Relaxed structures: CdSe

In CdSe, a fraction x of the Se atoms was replaced by S. Every composition used one cell of 12 atoms with 6 of these sites, and the atoms and the lattice relaxed.

Cd6Se5S (P31m), relaxed in PBEsol:
{"group": "P31m", "cell": {"a": 7.398, "c": 6.968}, "sites": [["Cd", "1a", 0, 0, 0.4856], ["Cd", "2b", "1/3", "2/3", 0.5017], ["Cd", "3c", 0, 0.6767, 0.0036], ["S", "1a", 0, 0, 0.1228], ["Se", "2b", "1/3", "2/3", 0.1235], ["Se", "3c", 0, 0.6702, 0.625]]}

Cd2SeS (Cm), relaxed in PBEsol:
{"group": "Cm", "cell": {"a": 7.296, "b": 12.632, "c": 6.863, "beta": 90.0}, "sites": [["Cd", "2a", 0.3229, 0, 0.4927], ["Cd", "2a", 0.49, 0.5, 0.0071], ["Cd", "4b", 0.0054, 0.3281, 0.9907], ["Cd", "4b", 0.3381, 0.3384, 0.5089], ["S", "2a", 0.4962, 0.5, 0.3756], ["S", "4b", 0.3351, 0.3351, 0.8771], ["Se", "2a", 0.3302, 0, 0.8765], ["Se", "4b", 0.0016, 0.3317, 0.3749]]}
